Relaxed structures: Si2GeSn

Films of Si2GeSn with (11-20) faces were cut to different thicknesses. Hydrogen caps every broken bond. The in-plane lattice was held at the bulk's, and all atoms relaxed.

The (11-20) surface of Si2GeSn (P3m1), 4.1 Å film, hydrogen-capped, relaxed in PBEsol (GPAW):
16
Lattice="6.7248 0 0 0 7.0411 0 0 0 17.8319" pbc="T T F"
H 6.67 2.591 6.471
H 3.583 2.889 6.728
H 3.257 6.46 6.706
H 6.632 6.661 6.673
Sn 0.402 3.494 7.866
Si 6.168 5.872 7.872
Ge 3.016 3.577 8.014
Si 3.817 5.835 7.96
Ge 3.016 0.057 9.818
Si 3.817 2.315 9.872
Si 6.168 2.352 9.96
Sn 0.402 7.015 9.966
H 3.257 2.94 11.126
H 3.583 6.41 11.103
H 6.632 3.14 11.158
H 6.67 6.111 11.361

The (11-20) surface of Si2GeSn (P3m1), 6.1 Å film, hydrogen-capped, relaxed in PBEsol (GPAW):
20
Lattice="6.7248 0 0 0 7.0411 0 0 0 19.8623" pbc="T T F"
H 6.71 2.573 6.435
H 6.582 6.674 6.625
H 3.616 2.909 6.745
H 3.22 6.462 6.78
Sn 0.411 3.499 7.829
Si 6.166 5.872 7.833
Ge 3.028 3.562 8.042
Si 3.815 5.836 8.018
Ge 3.039 0.024 9.931
Si 3.824 2.321 9.931
Si 6.185 2.363 9.931
Sn 0.398 7.013 9.931
Ge 3.028 3.562 11.821
Si 3.815 5.836 11.844
Sn 0.411 3.499 12.034
Si 6.166 5.872 12.029
H 3.616 2.909 13.118
H 3.22 6.462 13.082
H 6.582 6.674 13.238
H 6.71 2.573 13.427

The (11-20) surface of Si2GeSn (P3m1), 8.1 Å film, hydrogen-capped, relaxed in PBEsol (GPAW):
24
Lattice="6.7248 0 0 0 7.0411 0 0 0 21.8927" pbc="T T F"
H 0.023 2.581 6.385
H 6.55 6.679 6.593
H 3.642 2.903 6.796
H 3.195 6.46 6.817
Sn 0.409 3.502 7.794
Si 6.163 5.872 7.807
Si 3.816 5.835 8.044
Ge 3.021 3.561 8.077
Si 6.181 2.359 9.891
Sn 0.403 7.018 9.901
Ge 3.048 0.016 9.97
Si 3.818 2.33 9.977
Ge 3.048 3.537 11.922
Si 3.818 5.851 11.916
Sn 0.403 3.497 11.991
Si 6.181 5.879 12.002
Ge 3.021 0.041 13.815
Si 3.816 2.315 13.848
Si 6.163 2.351 14.085
Sn 0.409 7.022 14.099
H 3.195 2.939 15.076
H 3.642 6.424 15.096
H 6.55 3.159 15.299
H 0.023 6.102 15.507
